Relaxed structures: SnGe2Te3

In SnGe2Te3, every Te atom was replaced by S or Se. Each began in the structure of SnGe2Te3, and the atoms and the lattice relaxed within its symmetry.

SnGe2Se3 (P-3m1), unstable to distortion according to a learned potential, relaxed in PBEsol:
{"group": "P-3m1", "cell": {"a": 4.018, "c": 9.884}, "sites": [["Ge", "2d", "1/3", "2/3", 0.8419], ["Se", "1a", 0, 0, 0], ["Se", "2d", "1/3", "2/3", 0.3163], ["Sn", "1b", 0, 0, 0.5]]}
